Relaxed structures from a DFT study of Li on C's site in C (Fd-3m)

They can include metastable forms and reference structures, such as a clean host or a free molecule. Learned potentials proposed many of the starting structures, and made any amorphous part.

A periodic cell (C127Li, charge -3), relaxed in r2SCAN with forces of up to 0.15 eV/Å left:
128
Lattice="7.1195 -7.1195 0 7.1195 0 7.1195 0 -7.1195 7.1195" pbc="T T T"
C 4.882 -3.992 1.321
C 3.125 -2.235 1.323
C 6.576 -5.681 1.437
C 1.435 -0.539 1.429
C 7.593 -8.452 2.219
C 5.783 -6.644 2.225
C 4.003 -4.893 2.225
C 2.223 -3.114 2.226
C 6.682 -7.558 3.101
C 4.884 -5.795 3.126
C 8.452 -5.787 3.102
C 3.112 -4.006 3.112
C 6.686 -3.99 3.127
C 1.321 -2.234 3.124
C 4.896 -2.222 3.111
C 3.124 -0.432 3.124
C 7.573 -10.235 4.005
C 9.343 -8.456 4.003
C 5.788 -8.447 3.998
C 4.003 -6.666 4.003
C 7.564 -6.672 3.996
C 2.223 -4.894 4.005
C 5.782 -4.892 4.005
C 4.002 -3.114 4.004
C 6.676 -9.344 4.889
C 4.893 -7.564 4.892
C 8.454 -7.564 4.89
C 3.124 -5.798 4.883
C 6.675 -5.784 4.892
C 10.237 -5.786 4.891
C 1.323 -3.995 4.885
C 4.896 -4.006 4.897
C 8.456 -4.002 4.893
C 3.112 -2.222 4.896
C 6.687 -2.235 4.88
C 4.881 -0.433 4.882
C 7.593 -12.016 5.788
C 5.791 -10.237 5.787
C 9.343 -10.234 5.784
C 4.002 -8.45 5.79
C 7.564 -8.455 5.782
C 11.122 -8.456 5.784
C 5.783 -6.674 5.783
C 9.343 -6.674 5.782
C 2.223 -6.646 5.785
C 4.001 -4.895 5.782
C 7.563 -4.893 5.783
C 5.783 -3.114 5.781
C 1.434 -5.689 6.579
C 6.577 -0.548 6.572
C 6.679 -11.134 6.68
C 4.895 -9.348 6.674
C 8.454 -9.345 6.675
C 3.106 -7.561 6.677
C 6.675 -7.565 6.672
C 10.235 -7.564 6.673
C 4.893 -5.784 6.673
C 8.456 -5.783 6.673
C 12.027 -5.79 6.68
C 3.126 -3.994 6.685
C 6.674 -4.003 6.673
C 10.239 -4.004 6.672
C 4.884 -2.238 6.686
C 8.452 -2.213 6.677
C 9.342 -12.012 7.535
C 12.902 -8.455 7.534
Li 7.549 -13.794 7.564
C 5.783 -12.012 7.593
C 4.001 -10.234 7.572
C 7.564 -10.241 7.566
C 11.121 -10.233 7.555
C 2.226 -8.454 7.593
C 5.782 -8.454 7.564
C 9.344 -8.455 7.564
C 3.996 -6.673 7.563
C 7.563 -6.674 7.563
C 11.129 -6.675 7.563
C 5.783 -4.895 7.563
C 9.344 -4.892 7.563
C 7.564 -3.108 7.562
C 12.028 -7.558 8.447
C 3.105 -5.785 8.448
C 6.679 -2.214 8.447
C 8.451 -11.134 8.453
C 6.674 -9.345 8.454
C 10.238 -9.345 8.455
C 4.893 -7.564 8.453
C 8.456 -7.564 8.454
C 6.674 -5.784 8.456
C 10.236 -5.783 8.453
C 4.894 -4.001 8.451
C 8.454 -4.003 8.453
C 9.345 -13.821 9.341
C 7.533 -12.01 9.348
C 11.121 -12.018 9.338
C 5.781 -10.233 9.344
C 9.339 -10.237 9.34
C 12.909 -10.23 9.338
C 4.003 -8.454 9.345
C 7.563 -8.454 9.344
C 11.129 -8.447 9.338
C 5.782 -6.675 9.345
C 9.344 -6.673 9.344
C 7.564 -4.893 9.345
C 10.234 -11.126 10.232
C 8.454 -9.346 10.235
C 12.018 -9.341 10.23
C 6.675 -7.564 10.235
C 10.236 -7.564 10.236
C 4.894 -5.783 10.235
C 8.454 -5.785 10.236
C 6.675 -4.002 10.236
C 11.123 -13.801 11.122
C 9.338 -12.018 11.12
C 12.91 -12.02 11.129
C 7.557 -10.234 11.124
C 11.124 -10.234 11.123
C 5.78 -8.454 11.122
C 9.339 -8.45 11.127
C 7.563 -6.675 11.132
C 12.018 -11.127 12.016
C 10.234 -9.342 12.015
C 8.451 -7.562 12.024
C 6.68 -5.791 12.027
C 12.902 -13.825 12.902
C 11.129 -12.022 12.907
C 9.34 -10.23 12.909
C 7.535 -8.457 12.9

A periodic cell (C127Li, charge -1), relaxed in r2SCAN with forces of up to 0.19 eV/Å left:
128
Lattice="7.1195 -7.1195 0 7.1195 0 7.1195 0 -7.1195 7.1195" pbc="T T T"
C 4.875 -3.983 1.332
C 3.135 -2.243 1.332
C 6.505 -5.683 1.437
C 1.434 -0.607 1.435
C 7.58 -8.476 2.24
C 5.757 -6.658 2.244
C 3.999 -4.889 2.23
C 2.228 -3.118 2.229
C 6.678 -7.562 3.111
C 4.875 -5.787 3.136
C 8.446 -5.795 3.107
C 3.116 -4.003 3.117
C 6.672 -3.991 3.129
C 1.333 -2.242 3.134
C 4.901 -2.218 3.122
C 3.132 -0.444 3.131
C 7.568 -10.234 4.005
C 5.785 -8.453 4.003
C 9.348 -8.455 4.011
C 4.003 -6.671 4.005
C 7.561 -6.677 4.002
C 2.228 -4.89 4.002
C 5.782 -4.891 4.012
C 4.008 -3.11 4.009
C 6.675 -9.345 4.894
C 4.895 -7.565 4.894
C 8.455 -7.564 4.896
C 3.135 -5.787 4.876
C 6.675 -5.784 4.896
C 10.235 -5.785 4.894
C 1.333 -3.985 4.877
C 4.901 -3.998 4.901
C 8.455 -4.006 4.894
C 3.122 -2.218 4.901
C 6.684 -2.217 4.902
C 4.905 -0.435 4.904
C 7.58 -11.999 5.762
C 5.785 -10.236 5.785
C 9.348 -10.227 5.784
C 4.002 -8.453 5.785
C 7.563 -8.454 5.784
C 11.133 -8.447 5.792
C 2.242 -6.656 5.759
C 5.783 -6.675 5.784
C 9.344 -6.674 5.785
C 4.011 -4.891 5.783
C 7.564 -4.895 5.786
C 5.791 -3.106 5.792
C 1.435 -5.684 6.51
C 6.677 -11.128 6.677
C 4.895 -9.345 6.673
C 8.455 -9.342 6.675
C 3.112 -7.562 6.677
C 6.675 -7.564 6.675
C 10.237 -7.561 6.678
C 4.897 -5.784 6.675
C 8.456 -5.783 6.676
C 12.014 -5.778 6.68
C 3.131 -3.989 6.674
C 6.679 -4.003 6.678
C 10.235 -4.004 6.675
C 4.904 -2.216 6.684
C 8.463 -2.225 6.681
C 6.655 -0.468 6.652
C 9.345 -12.013 7.537
C 5.756 -11.995 7.58
C 4.003 -10.234 7.568
C 7.561 -10.236 7.562
C 11.133 -10.225 7.565
C 2.242 -8.48 7.583
C 5.783 -8.454 7.564
C 9.344 -8.453 7.565
C 12.927 -8.432 7.574
C 4.002 -6.677 7.562
C 7.564 -6.674 7.565
C 11.126 -6.672 7.567
C 5.785 -4.894 7.565
C 9.344 -4.894 7.566
C 7.566 -3.112 7.567
Li 7.818 -13.531 7.827
C 8.446 -11.132 8.444
C 3.109 -5.794 8.445
C 6.675 -9.343 8.455
C 10.235 -9.345 8.454
C 4.897 -7.564 8.455
C 8.457 -7.563 8.456
C 12.014 -7.558 8.461
C 6.677 -5.783 8.456
C 10.235 -5.782 8.457
C 4.896 -4.005 8.454
C 8.457 -4.004 8.457
C 6.682 -2.225 8.461
C 9.346 -13.822 9.345
C 7.539 -12.015 9.344
C 11.119 -12.019 9.339
C 5.781 -10.227 9.348
C 9.338 -10.24 9.339
C 12.905 -10.234 9.344
C 4.011 -8.456 9.349
C 7.564 -8.453 9.344
C 11.123 -8.454 9.343
C 5.785 -6.674 9.344
C 9.344 -6.673 9.345
C 7.566 -4.894 9.345
C 10.231 -11.129 10.23
C 8.456 -9.345 10.233
C 12.015 -9.345 10.233
C 6.679 -7.561 10.236
C 10.236 -7.564 10.235
C 4.896 -5.784 10.234
C 8.457 -5.782 10.235
C 6.677 -4.004 10.235
C 11.133 -13.794 11.133
C 9.338 -12.019 11.118
C 12.905 -12.015 11.124
C 7.566 -10.225 11.133
C 11.122 -10.236 11.122
C 9.343 -8.454 11.123
C 5.791 -8.447 11.133
C 7.566 -6.672 11.126
C 12.015 -11.125 12.013
C 10.235 -9.345 12.013
C 8.463 -7.558 12.014
C 6.682 -5.778 12.014
C 12.926 -13.785 12.926
C 11.122 -12.015 12.904
C 9.343 -10.235 12.904
C 7.577 -8.429 12.929

A periodic cell (C127Li, charge -1, net moment 2 μB), relaxed in r2SCAN with forces of up to 0.22 eV/Å left:
128
Lattice="7.1195 -7.1195 0 7.1195 0 7.1195 0 -7.1195 7.1195" pbc="T T T"
C 4.885 -3.995 1.329
C 3.128 -2.241 1.332
C 6.564 -5.689 1.433
C 1.441 -0.587 1.481
C 7.576 -8.476 2.247
C 5.779 -6.667 2.229
C 4.003 -4.895 2.223
C 2.223 -3.119 2.226
C 6.676 -7.566 3.115
C 4.884 -5.789 3.124
C 8.452 -5.79 3.113
C 3.115 -4.006 3.112
C 6.676 -3.996 3.123
C 1.328 -2.245 3.135
C 4.896 -2.224 3.114
C 3.129 -0.442 3.132
C 7.564 -10.234 4.004
C 5.782 -8.453 4.005
C 9.344 -8.456 4.01
C 4.005 -6.673 4
C 7.561 -6.676 4.004
C 2.224 -4.892 3.998
C 5.783 -4.895 4.005
C 4.004 -3.114 4.004
C 6.673 -9.344 4.894
C 4.892 -7.564 4.895
C 8.454 -7.564 4.896
C 3.129 -5.787 4.876
C 6.674 -5.785 4.895
C 10.234 -5.785 4.894
C 1.329 -3.983 4.873
C 4.896 -4.004 4.894
C 8.454 -4.005 4.895
C 3.115 -2.222 4.896
C 6.676 -2.233 4.885
C 4.885 -0.439 4.884
C 7.577 -11.992 5.76
C 5.782 -10.234 5.785
C 9.343 -10.229 5.782
C 7.561 -8.454 5.784
C 11.123 -8.453 5.785
C 3.996 -8.45 5.788
C 2.227 -6.652 5.77
C 5.781 -6.674 5.785
C 9.342 -6.674 5.785
C 4.005 -4.892 5.781
C 7.561 -4.895 5.784
C 5.783 -3.115 5.784
C 1.441 -5.642 6.526
C 6.568 -0.537 6.577
C 6.677 -11.124 6.672
C 4.892 -9.343 6.673
C 8.453 -9.343 6.674
C 3.103 -7.558 6.679
C 6.672 -7.564 6.674
C 10.234 -7.563 6.674
C 4.892 -5.784 6.673
C 8.453 -5.784 6.674
C 12.016 -5.786 6.675
C 3.128 -3.988 6.675
C 6.674 -4.005 6.675
C 10.234 -4.004 6.674
C 4.886 -2.233 6.679
C 8.452 -2.221 6.68
C 9.344 -12.003 7.542
Li 7.709 -13.788 7.568
C 5.781 -12.012 7.57
C 4.004 -10.237 7.565
C 7.561 -10.236 7.562
C 11.124 -10.23 7.562
C 2.225 -8.464 7.585
C 5.78 -8.454 7.564
C 9.342 -8.454 7.563
C 12.901 -8.455 7.557
C 3.996 -6.674 7.563
C 7.561 -6.674 7.564
C 11.125 -6.674 7.564
C 5.78 -4.895 7.563
C 9.342 -4.894 7.564
C 7.561 -3.113 7.565
C 8.451 -11.127 8.447
C 3.103 -5.79 8.447
C 6.674 -9.343 8.452
C 10.234 -9.344 8.453
C 4.891 -7.564 8.453
C 8.453 -7.564 8.453
C 12.016 -7.562 8.452
C 6.672 -5.784 8.453
C 10.234 -5.785 8.453
C 4.891 -4.005 8.453
C 8.453 -4.006 8.454
C 6.677 -2.224 8.455
C 7.557 -12.017 9.342
C 11.115 -12.018 9.339
C 5.783 -10.233 9.343
C 9.339 -10.236 9.34
C 12.901 -10.234 9.342
C 4.005 -8.456 9.346
C 7.561 -8.454 9.343
C 11.123 -8.452 9.341
C 5.78 -6.674 9.342
C 9.342 -6.674 9.342
C 7.561 -4.895 9.343
C 9.347 -13.815 9.357
C 10.231 -11.126 10.232
C 8.454 -9.344 10.232
C 12.013 -9.343 10.233
C 6.673 -7.563 10.232
C 10.234 -7.564 10.232
C 4.892 -5.784 10.232
C 8.454 -5.784 10.231
C 6.673 -4.004 10.233
C 11.124 -13.795 11.126
C 9.339 -12.017 11.122
C 12.902 -12.015 11.123
C 7.564 -10.234 11.123
C 11.12 -10.234 11.123
C 5.783 -8.454 11.122
C 9.339 -8.451 11.124
C 7.561 -6.673 11.123
C 12.013 -11.124 12.013
C 10.231 -9.342 12.014
C 8.452 -7.558 12.014
C 6.677 -5.782 12.012
C 12.899 -13.801 12.898
C 11.123 -12.015 12.904
C 9.339 -10.232 12.906
C 7.557 -8.45 12.905

A periodic cell (C127Li, charge +1, net moment 2 μB), relaxed in r2SCAN with forces of up to 0.19 eV/Å left:
128
Lattice="7.1195 -7.1195 0 7.1195 0 7.1195 0 -7.1195 7.1195" pbc="T T T"
C 4.879 -3.989 1.341
C 3.139 -2.243 1.347
C 6.534 -5.691 1.429
C 1.497 -0.618 1.512
C 7.57 -8.469 2.247
C 5.774 -6.672 2.23
C 4.003 -4.892 2.228
C 2.228 -3.118 2.231
C 6.678 -7.56 3.121
C 4.879 -5.779 3.131
C 8.455 -5.791 3.117
C 3.117 -4.002 3.117
C 6.664 -3.996 3.123
C 1.339 -2.243 3.14
C 4.9 -2.222 3.12
C 3.139 -0.449 3.14
C 7.563 -10.231 4.008
C 5.784 -8.451 4.008
C 9.348 -8.454 4.015
C 4.008 -6.675 4.004
C 7.564 -6.673 4.008
C 2.228 -4.888 4.001
C 5.787 -4.894 4.008
C 4.009 -3.111 4.008
C 6.676 -9.34 4.899
C 4.898 -7.561 4.898
C 8.455 -7.561 4.9
C 3.14 -5.774 4.876
C 6.677 -5.782 4.898
C 10.232 -5.781 4.897
C 1.339 -3.98 4.876
C 4.9 -3.999 4.897
C 8.456 -4.002 4.899
C 3.118 -2.22 4.9
C 6.666 -2.225 4.894
C 4.881 -0.443 4.888
C 7.57 -11.993 5.769
C 5.784 -10.231 5.787
C 9.348 -10.224 5.785
C 7.564 -8.451 5.788
C 4.006 -8.449 5.789
C 11.124 -8.449 5.79
C 2.244 -6.662 5.772
C 5.787 -6.671 5.788
C 9.342 -6.67 5.788
C 4.016 -4.888 5.784
C 7.565 -4.891 5.788
C 5.788 -3.11 5.791
C 1.497 -5.609 6.5
C 6.544 -0.526 6.592
C 6.678 -11.119 6.678
C 4.898 -9.34 6.678
C 8.455 -9.339 6.677
C 3.122 -7.556 6.683
C 6.676 -7.561 6.678
C 10.23 -7.561 6.678
C 4.901 -5.78 6.677
C 8.454 -5.781 6.678
C 12.001 -5.78 6.678
C 3.139 -3.98 6.669
C 6.678 -4.001 6.679
C 10.232 -4 6.678
C 4.881 -2.232 6.676
C 8.455 -2.22 6.687
Li 7.774 -13.768 7.591
C 5.775 -12.01 7.566
C 9.362 -11.997 7.559
C 4.008 -10.235 7.564
C 7.564 -10.232 7.565
C 11.128 -10.226 7.572
C 2.244 -8.466 7.576
C 5.787 -8.451 7.568
C 9.342 -8.451 7.568
C 12.898 -8.448 7.572
C 4.011 -6.671 7.568
C 7.564 -6.671 7.568
C 11.119 -6.671 7.568
C 5.787 -4.89 7.568
C 9.342 -4.891 7.567
C 7.565 -3.11 7.57
C 8.454 -11.123 8.448
C 6.678 -9.341 8.457
C 10.232 -9.341 8.458
C 4.901 -7.562 8.459
C 8.454 -7.561 8.457
C 12.001 -7.561 8.459
C 3.122 -5.786 8.453
C 6.676 -5.781 8.458
C 10.23 -5.781 8.458
C 4.898 -4.001 8.458
C 8.455 -4.003 8.459
C 6.679 -2.223 8.458
C 7.572 -12.033 9.326
C 11.125 -12.012 9.346
C 5.787 -10.231 9.345
C 9.342 -10.234 9.346
C 12.903 -10.23 9.348
C 7.564 -8.451 9.348
C 11.119 -8.452 9.349
C 5.787 -6.67 9.348
C 9.342 -6.671 9.347
C 7.564 -4.891 9.348
C 9.363 -13.8 9.362
C 4.016 -8.454 9.351
C 10.234 -11.123 10.236
C 8.456 -9.34 10.237
C 12.013 -9.34 10.238
C 6.678 -7.56 10.237
C 10.232 -7.561 10.238
C 4.897 -5.781 10.237
C 8.455 -5.78 10.235
C 6.675 -4.001 10.237
C 11.128 -13.787 11.132
C 9.342 -12.012 11.125
C 12.903 -12.01 11.128
C 7.574 -10.23 11.128
C 11.122 -10.231 11.127
C 5.788 -8.447 11.129
C 9.342 -8.45 11.13
C 7.565 -6.668 11.128
C 12.013 -11.121 12.018
C 10.235 -9.339 12.019
C 8.456 -7.551 12.018
C 6.678 -5.781 12.014
C 12.897 -13.787 12.909
C 11.119 -12.009 12.906
C 9.342 -10.228 12.908
C 7.574 -8.427 12.931

A periodic cell (C127Li, charge +3), relaxed in r2SCAN with forces of up to 0.17 eV/Å left:
128
Lattice="7.1195 -7.1195 0 7.1195 0 7.1195 0 -7.1195 7.1195" pbc="T T T"
C 3.117 -2.228 1.347
C 4.873 -3.983 1.363
C 1.396 -0.513 1.404
C 6.547 -5.658 1.544
C 7.552 -8.439 2.211
C 5.786 -6.688 2.25
C 4.001 -4.896 2.235
C 2.222 -3.112 2.224
C 6.678 -7.567 3.134
C 4.874 -5.773 3.145
C 8.457 -5.789 3.133
C 3.114 -3.999 3.113
C 6.658 -3.986 3.144
C 1.339 -2.228 3.119
C 4.89 -2.224 3.114
C 3.116 -0.455 3.118
C 7.562 -10.23 4.001
C 5.787 -8.463 4.014
C 9.341 -8.452 4.002
C 4.008 -6.69 4.012
C 7.568 -6.679 4.015
C 2.232 -4.894 4
C 5.788 -4.899 4.017
C 4.007 -3.116 4.006
C 6.68 -9.348 4.903
C 4.901 -7.571 4.904
C 8.457 -7.567 4.903
C 3.144 -5.764 4.873
C 6.68 -5.79 4.906
C 10.239 -5.791 4.902
C 1.362 -3.978 4.867
C 4.898 -4.006 4.896
C 8.461 -4.013 4.903
C 6.658 -2.253 4.875
C 3.114 -2.222 4.889
C 4.874 -0.471 4.873
C 7.598 -12.005 5.774
C 5.791 -10.242 5.791
C 9.352 -10.229 5.784
C 4.012 -8.463 5.791
C 7.569 -8.458 5.79
C 11.121 -8.463 5.786
C 2.243 -6.694 5.791
C 5.79 -6.68 5.791
C 9.348 -6.679 5.791
C 4.018 -4.897 5.787
C 7.569 -4.9 5.792
C 5.788 -3.127 5.788
C 1.561 -5.635 6.523
C 6.546 -0.653 6.544
C 6.692 -11.116 6.691
C 4.903 -9.349 6.682
C 8.46 -9.343 6.68
C 3.131 -7.566 6.682
C 6.681 -7.568 6.681
C 10.233 -7.57 6.68
C 4.906 -5.789 6.68
C 8.459 -5.791 6.681
C 12.007 -5.802 6.692
C 3.146 -3.982 6.652
C 6.68 -4.015 6.68
C 10.239 -4.013 6.681
C 4.875 -2.253 6.661
C 8.456 -2.242 6.68
Li 7.035 -13.244 7.026
C 5.778 -12.006 7.601
C 9.362 -12.023 7.582
C 4.001 -10.231 7.564
C 7.574 -10.234 7.573
C 11.128 -10.241 7.581
C 5.791 -8.458 7.569
C 9.349 -8.459 7.57
C 12.908 -8.476 7.579
C 2.207 -8.437 7.553
C 4.016 -6.678 7.569
C 7.57 -6.68 7.57
C 11.125 -6.684 7.574
C 5.79 -4.9 7.57
C 9.348 -4.9 7.57
C 7.568 -3.124 7.569
C 8.457 -11.122 8.457
C 6.681 -9.343 8.46
C 10.237 -9.348 8.461
C 4.903 -7.567 8.457
C 8.459 -7.569 8.458
C 12.012 -7.568 8.459
C 3.131 -5.791 8.456
C 6.68 -5.791 8.458
C 10.233 -5.789 8.46
C 4.902 -4.013 8.461
C 8.457 -4.012 8.457
C 6.678 -2.242 8.457
C 9.327 -13.782 9.328
C 4.003 -8.452 9.342
C 7.57 -8.459 9.348
C 5.791 -6.679 9.348
C 9.349 -6.68 9.349
C 7.569 -4.9 9.348
C 7.582 -12.019 9.366
C 11.131 -12.019 9.353
C 5.787 -10.23 9.352
C 9.351 -10.241 9.352
C 12.907 -10.242 9.353
C 11.129 -8.462 9.352
C 10.241 -11.132 10.241
C 12.02 -9.351 10.242
C 8.461 -9.348 10.237
C 6.681 -7.57 10.232
C 10.237 -7.571 10.239
C 4.903 -5.792 10.238
C 8.46 -5.789 10.232
C 6.68 -4.013 10.238
C 11.121 -13.792 11.121
C 9.352 -12.019 11.133
C 12.91 -12.02 11.132
C 7.582 -10.24 11.13
C 11.13 -10.242 11.132
C 5.787 -8.462 11.119
C 9.351 -8.463 11.13
C 7.573 -6.684 11.123
C 12.023 -11.133 12.023
C 10.241 -9.351 12.022
C 8.458 -7.568 12.011
C 6.692 -5.8 12.005
C 12.899 -13.828 12.897
C 11.132 -12.022 12.911
C 9.352 -10.243 12.91
C 7.582 -8.476 12.907

A periodic cell (C127Li, charge -2, net moment 1 μB), relaxed in r2SCAN with forces of up to 0.16 eV/Å left:
128
Lattice="7.1195 -7.1195 0 7.1195 0 7.1195 0 -7.1195 7.1195" pbc="T T T"
C 4.88 -3.986 1.328
C 3.134 -2.237 1.328
C 6.537 -5.679 1.441
C 1.441 -0.564 1.435
C 7.597 -8.46 2.234
C 5.771 -6.648 2.239
C 4.002 -4.889 2.231
C 2.229 -3.113 2.23
C 6.683 -7.558 3.109
C 4.88 -5.791 3.134
C 8.452 -5.791 3.103
C 3.116 -4.002 3.117
C 6.681 -3.99 3.13
C 1.329 -2.236 3.132
C 4.9 -2.219 3.117
C 3.135 -0.436 3.133
C 7.574 -10.231 4.008
C 9.347 -8.452 4.01
C 5.791 -8.448 4.004
C 4.006 -6.666 4.007
C 7.566 -6.672 4.001
C 2.229 -4.89 4.006
C 5.784 -4.891 4.011
C 4.008 -3.11 4.009
C 6.679 -9.343 4.896
C 4.898 -7.563 4.896
C 8.457 -7.561 4.897
C 3.134 -5.792 4.882
C 6.678 -5.782 4.897
C 10.237 -5.781 4.895
C 1.329 -3.987 4.883
C 4.9 -4.002 4.9
C 8.459 -4.002 4.896
C 3.117 -2.22 4.9
C 6.685 -2.224 4.895
C 4.894 -0.433 4.893
C 7.596 -12.005 5.778
C 5.791 -10.235 5.791
C 9.347 -10.229 5.786
C 7.566 -8.452 5.787
C 11.127 -8.45 5.788
C 4.005 -8.448 5.791
C 5.786 -6.672 5.787
C 9.346 -6.672 5.787
C 2.238 -6.644 5.776
C 4.01 -4.891 5.786
C 7.566 -4.891 5.787
C 5.787 -3.11 5.789
C 1.441 -5.686 6.552
C 6.587 -0.524 6.593
C 6.682 -11.13 6.68
C 4.898 -9.343 6.676
C 8.457 -9.342 6.678
C 3.112 -7.559 6.68
C 6.678 -7.562 6.677
C 10.238 -7.561 6.678
C 4.898 -5.783 6.678
C 8.458 -5.781 6.677
C 12.019 -5.779 6.684
C 3.134 -3.987 6.683
C 6.679 -4 6.678
C 10.238 -4.001 6.677
C 4.894 -2.225 6.685
C 8.462 -2.216 6.686
C 9.35 -12.011 7.535
C 5.77 -12 7.591
C 4.006 -10.232 7.573
C 7.566 -10.238 7.567
C 11.132 -10.226 7.565
C 2.238 -8.463 7.596
C 5.786 -8.452 7.566
C 9.345 -8.452 7.567
C 12.909 -8.446 7.563
C 4.002 -6.673 7.566
C 7.566 -6.672 7.567
C 11.127 -6.671 7.568
C 5.787 -4.892 7.567
C 9.346 -4.891 7.567
C 7.568 -3.108 7.568
Li 7.643 -13.703 7.655
C 8.452 -11.136 8.448
C 6.678 -9.342 8.456
C 10.237 -9.343 8.457
C 4.899 -7.561 8.456
C 8.458 -7.562 8.458
C 12.019 -7.555 8.46
C 3.107 -5.789 8.45
C 6.678 -5.781 8.458
C 10.237 -5.78 8.458
C 4.898 -4.002 8.458
C 8.459 -4.001 8.458
C 6.687 -2.216 8.46
C 9.351 -13.824 9.348
C 7.54 -12.015 9.344
C 11.121 -12.018 9.341
C 5.784 -10.228 9.347
C 9.34 -10.239 9.341
C 12.91 -10.229 9.344
C 4.01 -8.453 9.348
C 7.566 -8.452 9.347
C 11.126 -8.45 9.345
C 5.787 -6.672 9.347
C 9.346 -6.672 9.347
C 7.567 -4.891 9.347
C 10.235 -11.125 10.233
C 8.458 -9.343 10.237
C 12.019 -9.341 10.236
C 6.679 -7.561 10.238
C 10.238 -7.561 10.238
C 4.898 -5.781 10.237
C 8.459 -5.781 10.237
C 6.68 -4 10.238
C 11.132 -13.794 11.132
C 9.34 -12.017 11.119
C 12.909 -12.014 11.129
C 7.564 -10.227 11.132
C 11.125 -10.233 11.125
C 5.787 -8.45 11.129
C 9.344 -8.45 11.129
C 7.568 -6.671 11.13
C 12.019 -11.122 12.017
C 10.238 -9.341 12.018
C 8.462 -7.554 12.022
C 6.686 -5.779 12.022
C 12.908 -13.795 12.91
C 11.126 -12.014 12.908
C 9.343 -10.229 12.909
C 7.564 -8.441 12.917

A periodic cell (C127Li, net moment 3 μB), relaxed in r2SCAN with forces of up to 0.27 eV/Å left:
128
Lattice="7.1195 -7.1195 0 7.1195 0 7.1195 0 -7.1195 7.1195" pbc="T T T"
C 4.885 -3.986 1.338
C 3.136 -2.236 1.344
C 6.563 -5.668 1.449
C 1.484 -0.588 1.487
C 7.575 -8.462 2.242
C 5.781 -6.658 2.235
C 4.006 -4.889 2.23
C 2.229 -3.115 2.232
C 6.682 -7.555 3.119
C 4.886 -5.782 3.133
C 8.455 -5.781 3.12
C 3.12 -4.001 3.119
C 6.678 -3.987 3.132
C 1.339 -2.236 3.137
C 4.902 -2.219 3.121
C 3.135 -0.442 3.136
C 7.568 -10.229 4.01
C 9.349 -8.452 4.016
C 5.79 -8.447 4.009
C 4.008 -6.668 4.01
C 7.568 -6.669 4.01
C 2.228 -4.887 4.004
C 5.786 -4.888 4.012
C 4.009 -3.109 4.01
C 6.68 -9.338 4.901
C 4.9 -7.558 4.9
C 8.46 -7.558 4.901
C 3.135 -5.776 4.884
C 6.68 -5.778 4.9
C 10.239 -5.778 4.9
C 1.338 -3.983 4.884
C 4.902 -3.999 4.901
C 8.459 -3.998 4.9
C 3.121 -2.218 4.902
C 6.68 -2.231 4.887
C 4.886 -0.436 4.887
C 7.575 -11.997 5.777
C 5.789 -10.229 5.791
C 9.349 -10.224 5.787
C 4.007 -8.447 5.791
C 7.569 -8.448 5.79
C 11.126 -8.449 5.79
C 2.238 -6.662 5.778
C 5.789 -6.668 5.79
C 9.348 -6.668 5.791
C 4.013 -4.886 5.788
C 7.568 -4.888 5.79
C 5.787 -3.11 5.79
C 1.478 -5.636 6.535
C 6.57 -0.544 6.574
C 6.682 -11.119 6.683
C 4.9 -9.338 6.68
C 8.46 -9.337 6.681
C 3.12 -7.555 6.683
C 6.679 -7.559 6.679
C 10.239 -7.558 6.68
C 4.901 -5.778 6.68
C 8.458 -5.779 6.679
C 12.02 -5.782 6.682
C 3.134 -3.984 6.677
C 6.68 -3.999 6.68
C 10.239 -3.999 6.679
C 4.886 -2.232 6.683
C 8.455 -2.219 6.681
Li 7.638 -13.788 7.581
C 5.78 -12.002 7.58
C 9.356 -11.999 7.563
C 4.008 -10.229 7.57
C 7.568 -10.229 7.57
C 11.127 -10.229 7.569
C 2.239 -8.461 7.576
C 12.901 -8.453 7.558
C 5.789 -8.449 7.571
C 9.348 -8.448 7.571
C 4.009 -6.669 7.57
C 7.567 -6.669 7.569
C 11.129 -6.669 7.57
C 5.789 -4.889 7.57
C 9.348 -4.89 7.568
C 7.568 -3.108 7.57
C 8.455 -11.119 8.458
C 6.68 -9.339 8.46
C 10.239 -9.339 8.46
C 4.901 -7.559 8.46
C 8.458 -7.559 8.46
C 12.02 -7.557 8.457
C 3.12 -5.782 8.456
C 6.679 -5.779 8.46
C 10.238 -5.779 8.459
C 4.899 -3.999 8.459
C 8.459 -4.002 8.459
C 6.681 -2.218 8.455
C 11.127 -12.01 9.349
C 9.346 -10.229 9.349
C 12.909 -10.227 9.348
C 7.568 -8.449 9.35
C 11.128 -8.447 9.348
C 9.348 -6.67 9.348
C 7.567 -4.889 9.349
C 9.357 -13.796 9.36
C 7.557 -12.005 9.353
C 5.786 -10.226 9.35
C 4.013 -8.451 9.352
C 5.788 -6.669 9.35
C 10.238 -11.119 10.239
C 8.459 -9.339 10.24
C 12.02 -9.337 10.238
C 6.68 -7.559 10.239
C 10.239 -7.559 10.24
C 4.899 -5.779 10.24
C 8.459 -5.78 10.237
C 6.679 -3.999 10.239
C 11.126 -13.789 11.129
C 9.346 -12.01 11.128
C 12.909 -12.01 11.131
C 7.567 -10.229 11.129
C 11.128 -10.228 11.129
C 5.787 -8.448 11.128
C 9.347 -8.447 11.13
C 7.568 -6.669 11.13
C 12.02 -11.119 12.02
C 10.239 -9.338 12.02
C 8.455 -7.557 12.019
C 6.681 -5.783 12.02
C 12.901 -13.8 12.904
C 11.129 -12.01 12.911
C 9.347 -10.228 12.911
C 7.557 -8.452 12.906
